Relaxed structures: MgCd6Te7

In MgCd6Te7, one Cd atom in 12 (site 3 of 3) was replaced by Zn, Ga or Sb. All runs used one cell of 28 atoms, in which the atoms and the lattice relaxed.

MgCd6Te7 (Cm), relaxed in r2SCAN:
{"group": "Cm", "cell": {"a": 8.014, "b": 32.387, "c": 4.631, "beta": 125.3}, "sites": [["Cd", "4b", 0.0006, 0.3577, 0.0006], ["Cd", "4b", 0.4999, 0.2858, 0.9999], ["Cd", "4b", 0.4999, 0.4292, 0.9998], ["Mg", "2a", 0.4983, 0, 0.9984], ["Te", "2a", 0.2574, 0, 0.2575], ["Te", "4b", 0.2481, 0.4298, 0.248], ["Te", "4b", 0.2492, 0.2859, 0.2493], ["Te", "4b", 0.2494, 0.1425, 0.2495]]}

MgCd6Te7 (started in Cm), relaxed in PBEsol (doubtful: it relaxed to a cell whose proportions differ from the given one's by over 8%):
{"group": "Imm2", "cell": {"a": 4.588, "b": 32.073, "c": 6.478}, "sites": [["Cd", "4d", 0, 0.1425, 0.9995], ["Cd", "4d", 0, 0.2858, 0.0001], ["Cd", "4d", 0, 0.4289, 0.0001], ["Mg", "2a", 0, 0, 0.0018], ["Te", "2b", 0, 0.5, 0.7458], ["Te", "4d", 0, 0.0707, 0.751], ["Te", "4d", 0, 0.2142, 0.7503], ["Te", "4d", 0, 0.3573, 0.7501]]}

MgCd6Te7 (Cm), relaxed in HSE06:
{"group": "Cm", "cell": {"a": 8.02, "b": 32.412, "c": 4.633, "beta": 125.29}, "sites": [["Cd", "4b", 0.0002, 0.2143, 0.0002], ["Cd", "4b", 0.4996, 0.1422, 0.9996], ["Cd", "4b", 0.4998, 0.4292, 0.9998], ["Mg", "2a", 0.0012, 0.5, 0.0013], ["Te", "2a", 0.2425, 0.5, 0.7426], ["Te", "4b", 0.2508, 0.3575, 0.7508], ["Te", "4b", 0.2509, 0.214, 0.7509], ["Te", "4b", 0.2518, 0.0702, 0.7517]]}

Zn substituting for Cd (site 3 of 3) in MgCd6Te7 (Cm), 1 in 12, relaxed in r2SCAN:
28
Lattice="-4.6076 0.0009 -6.5063 -4.6078 -0.0008 6.5064 2.3037 16.1228 3.251" pbc="T T T"
Cd -2.307 4.567 -3.252
Cd -2.306 9.214 -3.249
Cd -2.304 13.841 -3.246
Te -4.607 4.549 -1.599
Te -4.605 9.235 -1.601
Cd -4.606 2.194 -0.002
Cd -0.002 2.284 0.003
Cd -4.604 6.892 0.002
Cd -0.004 6.93 0.005
Cd -4.604 11.588 -0.012
Mg -4.606 16.075 0.001
Mg -0.001 16.065 0.004
Te -6.912 6.892 1.641
Te -6.912 11.528 1.629
Te -2.304 15.97 1.622
Te -6.916 2.229 1.653
Te -2.3 2.251 1.659
Te -2.304 6.949 1.655
Te -2.304 11.673 1.671
Zn -2.303 13.834 3.234
Cd -2.3 4.604 3.251
Cd -2.302 9.304 3.253
Te -4.498 13.86 4.782
Te -0.11 13.859 4.785
Te -4.608 4.606 4.893
Te -4.611 9.256 4.899
Cd -4.612 11.598 6.498
Te -2.304 16.12 8.079

Zn substituting for Cd (site 3 of 3) in MgCd6Te7 (Cm), 1 in 12, relaxed in PBEsol (doubtful: it relaxed to a cell whose proportions differ from the given one's by over 8%):
28
Lattice="-4.5648 0.0007 -6.4485 -4.565 -0.0007 6.4487 2.2824 15.963 3.2226" pbc="T T T"
Cd -2.286 4.53 -3.223
Cd -2.284 9.124 -3.22
Cd -2.283 13.697 -3.218
Te -4.565 4.508 -1.589
Te -4.562 9.14 -1.59
Cd -4.564 2.183 -0.001
Cd -0.002 2.272 0.004
Cd -4.561 6.823 0.002
Cd -0.004 6.861 0.005
Cd -4.56 11.464 -0.01
Cd -0.005 11.476 -0.007
Mg -4.56 15.916 0.002
Mg -0.005 15.906 0.006
Te -6.851 2.222 1.633
Te -2.28 2.244 1.638
Te -6.848 6.828 1.623
Te -2.282 6.883 1.637
Te -6.847 11.411 1.611
Te -2.283 15.813 1.63
Te -2.283 11.548 1.651
Cd -2.279 4.566 3.223
Cd -2.281 9.209 3.224
Zn -2.282 13.684 3.21
Te -4.459 13.708 4.736
Te -0.105 13.706 4.74
Te -4.564 0.001 4.803
Te -4.565 4.565 4.846
Te -4.568 9.161 4.853

Zn substituting for Cd (site 3 of 3) in MgCd6Te7 (Cm), 1 in 12, relaxed in HSE06:
28
Lattice="-4.6106 0.0005 -6.515 -4.6108 -0.0005 6.5151 2.3053 16.1363 3.2562" pbc="T T T"
Cd -2.309 4.572 -3.256
Cd -2.307 9.223 -3.253
Cd -2.306 13.855 -3.254
Te -4.61 4.558 -1.602
Te -4.608 9.243 -1.604
Cd -4.61 2.204 -0.001
Cd -0.001 2.283 0.002
Cd -4.607 6.9 0.003
Cd -0.003 6.933 0.006
Cd -4.607 11.594 -0.009
Cd -0.004 11.603 -0.007
Mg -4.609 16.091 0
Mg -0.002 16.083 0.002
Te -6.917 6.899 1.644
Te -6.916 11.539 1.632
Te -2.306 15.995 1.623
Te -6.92 2.234 1.654
Te -2.302 2.253 1.659
Te -2.305 6.949 1.656
Te -2.305 11.671 1.672
Zn -2.305 13.847 3.241
Cd -2.302 4.604 3.257
Cd -2.304 9.302 3.258
Te -4.611 -0.001 4.832
Te -4.51 13.871 4.797
Te -0.1 13.87 4.8
Te -4.611 4.608 4.9
Te -4.614 9.261 4.906

Ga substituting for Cd (site 3 of 3) in MgCd6Te7 (Cm), 1 in 12, relaxed in r2SCAN:
28
Lattice="-4.6443 0 -6.5285 -4.6453 0.0001 6.5293 2.322 16.1686 3.2644" pbc="T T T"
Cd -2.327 4.597 -3.268
Te -4.643 4.592 -1.624
Te -4.635 9.249 -1.624
Cd -4.643 2.272 0.016
Cd -4.638 6.918 0.003
Cd -0.005 6.927 0.002
Cd -4.628 11.572 0.004
Cd -0.018 11.573 0.001
Mg -4.63 16.16 0.009
Mg -0.017 16.157 0.008
Te -6.977 2.261 1.642
Te -2.312 2.267 1.645
Te -6.968 6.918 1.628
Te -2.32 6.942 1.643
Te -6.969 11.556 1.616
Te -2.323 16.117 1.619
Te -2.322 11.631 1.683
Cd -6.971 13.882 3.233
Cd -2.316 4.609 3.261
Cd -6.969 9.238 3.259
Cd -2.32 9.267 3.28
Ga -2.324 13.889 3.326
Te -4.647 0.002 4.819
Te -4.645 4.61 4.89
Te -4.654 9.252 4.9
Te -4.656 13.892 4.872
Te 0.005 13.892 4.875
Cd -4.646 2.289 6.519

Ga substituting for Cd (site 3 of 3) in MgCd6Te7 (Cm), 1 in 12, relaxed in PBEsol (doubtful: it relaxed to a cell whose proportions differ from the given one's by over 8%):
28
Lattice="-4.6013 -0.0003 -6.4682 -4.6035 0.0004 6.4697 2.3005 16.0141 3.235" pbc="T T T"
Cd -2.307 4.562 -3.235
Cd -2.304 9.148 -3.236
Te -4.601 4.547 -1.61
Te -4.593 9.154 -1.609
Cd -4.601 2.256 0.021
Cd -4.596 6.848 0.005
Cd -0.006 6.86 0.004
Cd -4.591 11.452 0.004
Cd -0.012 11.455 0.001
Mg -4.587 16.007 0.009
Mg -0.018 16.003 0.007
Te -6.915 2.256 1.623
Te -2.289 2.262 1.626
Te -6.904 6.856 1.612
Te -2.299 6.883 1.626
Te -6.905 11.442 1.603
Te -2.302 15.956 1.629
Te -2.3 11.514 1.658
Cd -2.294 4.577 3.232
Cd -6.907 13.745 3.202
Cd -2.3 9.181 3.253
Ga -2.301 13.74 3.293
Te -4.604 0.007 4.793
Te -4.603 4.573 4.842
Te -4.607 13.744 4.819
Te 0.002 13.744 4.822
Te -4.612 9.161 4.854
Cd -4.605 2.281 6.461

Ga substituting for Cd (site 3 of 3) in MgCd6Te7 (Cm), 1 in 12, relaxed in HSE06:
28
Lattice="-4.6446 -0.0003 -6.5401 -4.646 0.0004 6.541 2.3222 16.1869 3.2709" pbc="T T T"
Cd -2.326 4.603 -3.275
Te -4.644 4.606 -1.63
Te -4.636 9.262 -1.629
Cd -4.644 2.282 0.01
Cd -4.64 6.932 0.001
Cd -0.004 6.933 0
Cd -4.622 11.584 0.005
Cd -0.023 11.583 0.003
Mg -4.622 16.18 0.009
Mg -0.024 16.179 0.009
Te -6.977 2.265 1.645
Te -2.313 2.267 1.646
Te -6.968 6.927 1.632
Te -2.321 6.939 1.642
Te -6.968 11.568 1.615
Te -2.323 16.133 1.636
Te -2.322 11.643 1.696
Cd -6.97 13.9 3.225
Cd -2.318 4.607 3.265
Cd -6.969 9.25 3.265
Cd -2.322 9.269 3.279
Ga -2.325 13.903 3.356
Te -4.646 0.005 4.822
Te -4.646 4.614 4.9
Te -4.654 9.262 4.909
Te -4.673 13.909 4.892
Te 0.023 13.91 4.891
Cd -4.647 2.289 6.53

Sb substituting for Cd (site 3 of 3) in MgCd6Te7 (Cm), 1 in 12, spin-polarized, relaxed in r2SCAN:
28
Lattice="-4.6326 0.0351 -6.5807 -4.6409 -0.0417 6.5867 2.3278 16.2707 3.1945" pbc="T T T"
Cd -2.308 9.276 -3.34
Te -4.616 0.272 -1.916
Te -4.626 4.736 -1.753
Te -4.63 9.294 -1.714
Cd -4.629 2.448 -0.111
Cd -0.005 6.907 -0.056
Cd -4.624 7.003 -0.055
Cd -0.112 11.433 0.057
Cd -4.529 11.486 0.054
Te -6.917 2.26 1.566
Te -2.343 2.279 1.569
Te -6.946 6.924 1.58
Te -2.319 6.947 1.597
Te -6.953 11.534 1.559
Te -2.319 11.711 1.765
Cd -6.946 13.882 3.114
Mg -6.899 -0.019 3.21
Mg -2.355 0.011 3.222
Cd -6.939 4.59 3.208
Cd -2.328 4.608 3.213
Cd -2.325 9.299 3.211
Sb -2.326 14.615 3.659
Te -4.636 4.549 4.88
Te -4.637 9.185 4.886
Te -4.823 13.813 5.04
Te 0.18 13.861 5.015
Cd -4.637 2.239 6.546
Te -2.303 16.182 8.069

Sb substituting for Cd (site 3 of 3) in MgCd6Te7 (Cm), 1 in 12, spin-polarized, relaxed in PBEsol (doubtful: it relaxed to a cell whose proportions differ from the given one's by over 8%):
28
Lattice="-4.5958 0.0428 -6.4909 -4.6017 -0.0496 6.4951 2.3097 16.1373 3.131" pbc="T T T"
Cd -2.288 9.208 -3.306
Te -4.58 0.262 -1.898
Te -4.588 4.705 -1.738
Te -4.583 9.225 -1.691
Cd -4.592 2.429 -0.128
Cd -4.581 6.949 -0.057
Cd -0.007 6.851 -0.054
Cd -4.475 11.405 0.05
Cd -0.116 11.346 0.052
Te -6.859 2.253 1.529
Te -2.328 2.279 1.535
Te -6.893 11.426 1.51
Te -6.887 6.868 1.55
Te -2.299 6.906 1.579
Te -2.294 11.642 1.766
Cd -6.893 13.755 3.04
Mg -2.356 0.001 3.152
Cd -6.88 4.555 3.157
Cd -2.311 4.58 3.167
Cd -2.302 9.231 3.178
Sb -2.311 14.486 3.583
Te -4.599 4.509 4.809
Te -4.603 9.102 4.818
Te -4.799 13.661 4.938
Te 0.191 13.718 4.919
Mg -4.513 16.099 6.264
Cd -4.6 2.218 6.451
Te -2.286 16.038 7.953

Sb substituting for Cd (site 3 of 3) in MgCd6Te7 (Cm), 1 in 12, spin-polarized, relaxed in HSE06:
28
Lattice="-4.6338 0.0299 -6.5898 -4.6405 -0.0367 6.5946 2.3287 16.3011 3.2117" pbc="T T T"
Cd -2.311 9.292 -3.332
Te -4.617 0.262 -1.903
Te -4.628 4.733 -1.744
Te -4.638 9.304 -1.709
Cd -4.628 2.442 -0.099
Cd -4.628 7.008 -0.051
Cd -4.546 11.507 0.051
Cd -0.097 11.468 0.053
Te -6.92 2.275 1.575
Te -2.338 2.285 1.577
Te -6.948 6.944 1.592
Te -2.319 6.948 1.6
Te -6.955 11.564 1.581
Te -2.321 11.698 1.744
Cd -6.945 13.918 3.136
Mg -6.903 -0.003 3.218
Mg -2.35 0.018 3.23
Cd -6.941 4.608 3.221
Cd -2.326 4.614 3.225
Cd -2.325 9.301 3.214
Sb -2.322 14.596 3.645
Te -4.635 4.568 4.893
Te -4.634 9.212 4.898
Te 0.174 13.901 5.037
Te -4.81 13.864 5.057
Cd -4.644 6.89 6.543
Cd -4.635 2.251 6.553
Te -2.301 16.223 8.092
